Crystal record: Mg4Mn3CdS4Te4 (Cm)

Mg4Mn3CdS4Te4 was derived from MgCdSTe (Pmc21; itself made from CdS by substitution) by replacing 75% of the Cd by Mn in an ordered pattern.

We optimised the atoms and lattice with plane-wave HSE06 in VASP, keeping the symmetry. For comparison we relaxed it with r2SCAN (VASP).

Computing times, on virtual CPUs of a shared Intel Xeon server
Method | k-points | One run
HSE06 (VASP) | 2×2×2 | not given
r2SCAN (VASP) | 4×4×4 | not given
PBEsol+DMFT (w2dynamics) | 6×6×6 | 27 min on 16 CPUs
One run is the wall time to compute the 16-atom cell from scratch, at fixed geometry with those k-points, plus any analysis of its bands, orbitals and charges, which differs between methods. Semilocal runs correct the energies, forces and stresses of HSE06 (VASP) for a coarse k-mesh, and a single run's time leaves them out. DMFT's k-points and times are for primitive cells, which can have fewer atoms, and one run covers its bands and all the iterations of its loop.

Spin-orbit coupling is left out of the properties listed below, though the crystal holds Te. The formation energy's elemental references include antiferromagnetic fcc Mn and the S8 molecule. The HSE06 k-mesh is coarse, which can put its gap about 0.1 eV off. The spins were started parallel, and another order may lie lower.

Property | Method and value
Band gap (eV) | HSE06 gives 2.37, r2SCAN gives 1.85
Formation energy (eV/atom) | HSE06 gives −1.057, r2SCAN gives −1.047
Spin moment per atom (μB) | HSE06 gives 0.94, r2SCAN gives 0.94
Volume per atom (Å³) | HSE06 gives 27.76, r2SCAN gives 27.51

In HSE06 the valence edge is mainly Te p; the conduction edge is mainly S s, Te s and Cd s. PBEsol in the program VASP disagrees on the band gap, giving 0.86 eV. The machine-learned potential SevenNet-0 disagrees on the formation energy, giving −0.757 eV/atom. Dynamical mean-field theory (PBEsol+DMFT in w2dynamics; U = 6 eV and J = 0.76 eV on Mn d; a static U of 3 eV on S p and 2 eV on Te p) describes the paramagnet at 600 K. Such results depend on U and J, and a gap is typically 0.6 eV off. The paramagnet is an insulator, whose gap is set by a wide band with few states. It has a gap of about 2.3 eV and unscreened d moments of up to 4.8 μB.

At 0 K, the machine-learned potential SevenNet-0 finds no imaginary vibration at the zone centre.

data_Mg4Mn3CdS4Te4
_symmetry_space_group_name_H-M 'Cm'
_symmetry_Int_Tables_number 8
_cell_length_a 13.89
_cell_length_b 8.632
_cell_length_c 10.151
_cell_angle_alpha 90
_cell_angle_beta 133.12
_cell_angle_gamma 90
loop_
_atom_site_label
_atom_site_fract_x
_atom_site_fract_y
_atom_site_fract_z
Mg1 0.058 0.2498 0.6412
Mg2 0.1682 0.2518 0.3615
S1 0.3927 0.2507 0.6642
S2 0.4819 0.2543 0.3413
Mn1 0.9139 0 0.8061
Mn2 0.422 0 0.8107
Mn3 0.8616 0 0.1938
Cd1 0.3488 0 0.1813
Te1 0.7254 0 0.8285
Te2 0.2266 0 0.8192
Te3 0.6516 0 0.1742
Te4 0.1406 0 0.17